Relaxed structures: NiCu

Films of NiCu with (101) faces were cut to different thicknesses. Each has the bulk's composition, and bare surfaces. Indices refer to the conventional cell of the ordered crystal (P4/mmm). On the cubic axes of the simpler crystal in which Ni and Cu aren't told apart, (101) is of the type {111}. The in-plane lattice was held at the bulk's, and all atoms relaxed.

The (101) surface of NiCu (P4/mmm), 6.0 Å film, relaxed in LDA (VASP):
6
Lattice="4.2713 0 0 0 2.4405 0 0 0 17.006" pbc="T T F"
Ni 2.823 0 6.54
Cu 0.701 1.22 6.482
Ni 1.491 0 8.503
Cu 3.627 1.22 8.503
Ni 0.159 0 10.466
Cu 2.281 1.22 10.524

The (101) surface of NiCu (P4/mmm), 8.0 Å film, relaxed in LDA (VASP):
8
Lattice="4.2713 0 0 0 2.4405 0 0 0 19.009" pbc="T T F"
Ni 2.846 0 6.546
Cu 0.723 1.22 6.484
Ni 1.489 0 8.497
Cu 3.633 1.22 8.508
Ni 0.103 0 10.512
Cu 2.23 1.22 10.501
Ni 3.017 0 12.463
Cu 0.869 1.22 12.525

The (101) surface of NiCu (P4/mmm), 10.0 Å film, relaxed in LDA (VASP):
10
Lattice="4.2713 0 0 0 2.4405 0 0 0 21.0121" pbc="T T F"
Ni 2.852 0 6.541
Cu 0.729 1.22 6.484
Ni 1.495 0 8.496
Cu 3.635 1.22 8.508
Ni 0.101 0 10.506
Cu 2.236 1.22 10.506
Ni 2.978 0 12.516
Cu 0.837 1.22 12.505
Ni 1.621 0 14.471
Cu 3.744 1.22 14.528

The (101) surface of NiCu (P4/mmm), 12.0 Å film, relaxed in LDA (VASP):
12
Lattice="4.2713 0 0 0 2.4405 0 0 0 23.0151" pbc="T T F"
Ni 2.859 0 6.54
Cu 0.735 1.22 6.484
Ni 1.504 0 8.494
Cu 3.642 1.22 8.507
Ni 0.11 0 10.505
Cu 2.242 1.22 10.506
Ni 2.973 0 12.51
Cu 0.841 1.22 12.509
Ni 1.579 0 14.521
Cu 3.712 1.22 14.508
Ni 0.224 0 16.475
Cu 2.348 1.22 16.531
